Relaxed structures: ZnWO4

In ZnWO4, one W atom in 4 was replaced by Si, La or Lu. All runs used one cell of 24 atoms, in which the atoms and the lattice relaxed.

Si substituting for W in ZnWO4 (P2/c), 1 in 4, spin-polarized, relaxed in r2SCAN:
24
Lattice="-4.5755 0 -4.8885 4.6585 0 -4.8702 4.617 -5.6728 0.0092" pbc="T T T"
W 2.345 -3.828 -8.575
Zn 0.073 -1.069 -8.539
O 3.544 -4.92 -7.823
O 3.38 -2.223 -7.615
O 1.33 -3.394 -7.028
O 1.14 -0.666 -6.814
Zn 4.626 -4.657 -6.122
W 2.36 -1.769 -6.095
O -1.171 -0.846 -5.401
O 3.581 -0.666 -5.376
O -1.294 -3.398 -5.274
O 3.391 -3.394 -5.161
O 1.341 -2.223 -4.574
O 6.039 -2.158 -4.618
O 5.741 -4.975 -4.394
O 1.177 -4.92 -4.366
Zn 0.031 -1.023 -3.66
W 2.375 -3.828 -3.614
O 3.556 -4.975 -2.906
O 3.257 -2.158 -2.683
O 1.357 -3.398 -2.045
O 1.234 -0.846 -1.918
Zn 4.67 -4.657 -1.179
Si 2.319 -2.084 -1.215

Si substituting for W in ZnWO4 (P2/c), 1 in 4, spin-polarized, relaxed in PBEsol:
24
Lattice="-4.5262 0 -4.8738 4.6427 0 -4.8876 4.5845 -5.6518 -0.0069" pbc="T T T"
W 2.38 -3.808 -8.605
Zn 0.102 -1.057 -8.541
O 3.57 -4.911 -7.843
O 3.397 -2.216 -7.635
O 1.357 -3.388 -7.043
O 1.162 -0.667 -6.833
Zn 4.573 -4.705 -6.116
W 2.365 -1.79 -6.104
O -1.149 -0.81 -5.381
O 3.568 -0.667 -5.376
O -1.251 -3.371 -5.279
O 3.373 -3.388 -5.166
O 1.333 -2.216 -4.573
O 6.009 -2.152 -4.621
O 5.709 -4.956 -4.431
O 1.161 -4.911 -4.365
Zn 0.044 -1.002 -3.661
W 2.351 -3.808 -3.604
O 3.547 -4.956 -2.903
O 3.248 -2.152 -2.714
O 1.338 -3.371 -2.042
O 1.236 -0.81 -1.94
Zn 4.684 -4.705 -1.219
Si 2.307 -2.004 -1.224

La substituting for W in ZnWO4 (P2/c), 1 in 4, spin-polarized, relaxed in r2SCAN:
24
Lattice="-5.0594 0 -5.5137 4.6383 0 -5.0109 4.8488 -5.6335 0.2514" pbc="T T T"
O 0.963 -2.333 -9.723
Zn -0.368 -0.954 -9.209
W 2.035 -3.817 -8.999
O 3.274 -5.05 -8.162
O 3.15 -2.237 -8.014
O 1.139 -3.438 -7.32
O 0.899 -0.73 -7.199
Zn 4.482 -4.541 -6.606
W 2.161 -1.789 -6.452
Zn -0.16 -4.541 -6.299
O 3.424 -0.73 -5.705
O -0.855 -0.444 -5.724
O 3.184 -3.438 -5.585
O -1.524 -3.467 -5.491
O 1.172 -2.237 -4.89
O 1.048 -5.05 -4.743
O 6.05 -5.066 -4.106
W 2.288 -3.817 -3.905
Zn -0.158 -1 -3.947
O 3.331 -5.066 -3.285
O 3.36 -2.333 -3.181
O 1.208 -3.467 -2.402
O 0.54 -0.444 -2.17
La 2.372 -1.615 -1.19

La substituting for W in ZnWO4 (P2/c), 1 in 4, spin-polarized, relaxed in PBEsol:
24
Lattice="-5.0534 0 -5.4604 4.6532 0 -4.9813 4.8533 -5.6213 0.2396" pbc="T T T"
O 0.997 -2.318 -9.654
Zn -0.35 -0.935 -9.136
W 2.061 -3.783 -8.982
O 3.296 -5.013 -8.12
O 3.161 -2.211 -7.993
O 1.177 -3.441 -7.263
O 0.892 -0.757 -7.137
Zn 4.481 -4.547 -6.543
W 2.177 -1.843 -6.406
Zn -0.128 -4.547 -6.269
O 3.461 -0.757 -5.676
O -0.816 -0.502 -5.715
O 3.176 -3.441 -5.55
O -1.513 -3.474 -5.504
O 1.192 -2.211 -4.819
O 1.057 -5.013 -4.692
O 6.056 -5.049 -4.117
Zn -0.15 -0.917 -3.916
W 2.292 -3.783 -3.83
O 3.351 -5.049 -3.236
O 3.357 -2.318 -3.158
O 1.213 -3.474 -2.327
O 0.516 -0.502 -2.116
La 2.377 -1.574 -1.185

Lu substituting for W in ZnWO4 (P2/c), 1 in 4, spin-polarized, relaxed in r2SCAN:
24
Lattice="-4.7524 0 -5.2008 4.6026 0 -4.9629 4.6775 -5.7469 0.119" pbc="T T T"
Zn -0.131 -0.975 -8.893
W 2.186 -3.91 -8.801
O 3.361 -5.089 -8.015
O 3.234 -2.261 -7.855
O 1.231 -3.489 -7.182
O 0.992 -0.747 -7
Zn 4.577 -4.715 -6.299
W 2.245 -1.846 -6.293
O 3.498 -0.747 -5.585
O -0.971 -0.553 -5.511
O -1.344 -3.53 -5.352
O 3.26 -3.489 -5.404
O 1.256 -2.261 -4.731
O 1.129 -5.089 -4.57
O 5.805 -5.019 -4.38
O 5.909 -2.303 -4.36
W 2.305 -3.91 -3.784
Zn -0.056 -1.013 -3.811
O 3.437 -5.019 -3.005
O 3.334 -2.303 -3.025
O 1.232 -3.53 -2.271
O 0.859 -0.553 -2.112
Lu 2.32 -1.899 -1.211
Zn 4.666 -4.715 -1.086

Lu substituting for W in ZnWO4 (P2/c), 1 in 4, spin-polarized, relaxed in PBEsol:
24
Lattice="-4.6934 0 -5.1245 4.6367 0 -4.9734 4.6651 -5.7109 0.0756" pbc="T T T"
W 2.288 -3.861 -8.812
Zn -0.05 -0.97 -8.836
O 3.448 -5.047 -7.988
O 3.315 -2.24 -7.846
O 1.312 -3.48 -7.163
O 1.077 -0.748 -7.014
Zn 4.611 -4.749 -6.252
W 2.297 -1.861 -6.273
O 3.517 -0.748 -5.533
O 3.282 -3.48 -5.384
O -0.95 -0.56 -5.413
O -1.267 -3.53 -5.342
O 1.279 -2.24 -4.701
O 1.147 -5.047 -4.558
O 5.819 -4.968 -4.471
O 5.952 -2.291 -4.39
Zn -0.021 -0.936 -3.787
W 2.306 -3.861 -3.735
O 3.468 -4.968 -2.952
O 3.335 -2.291 -3.032
O 1.225 -3.53 -2.231
O 0.908 -0.56 -2.16
Zn 4.677 -4.749 -1.17
Lu 2.325 -1.814 -1.224

Lu substituting for W in ZnWO4 (P2/c), 1 in 4, spin-polarized, relaxed in r2SCAN+D3(BJ):
24
Lattice="-4.7294 0 -5.181 4.5877 0 -4.9507 4.6586 -5.7322 0.1152" pbc="T T T"
Zn -0.124 -0.967 -8.865
W 2.184 -3.9 -8.777
O 3.352 -5.083 -7.988
O 3.23 -2.258 -7.834
O 1.227 -3.478 -7.161
O 0.989 -0.742 -6.981
Zn 4.57 -4.707 -6.272
W 2.241 -1.843 -6.275
O 3.492 -0.742 -5.568
O -0.975 -0.546 -5.484
O 3.255 -3.478 -5.389
O -1.329 -3.518 -5.333
O 1.251 -2.258 -4.715
O 1.13 -5.083 -4.561
O 5.783 -5.006 -4.387
O 5.882 -2.298 -4.353
W 2.298 -3.9 -3.772
Zn -0.053 -1.012 -3.799
O 3.428 -5.006 -2.982
O 3.328 -2.298 -3.015
O 1.223 -3.518 -2.266
O 0.868 -0.546 -2.115
Lu 2.312 -1.89 -1.209
Zn 4.641 -4.707 -1.096
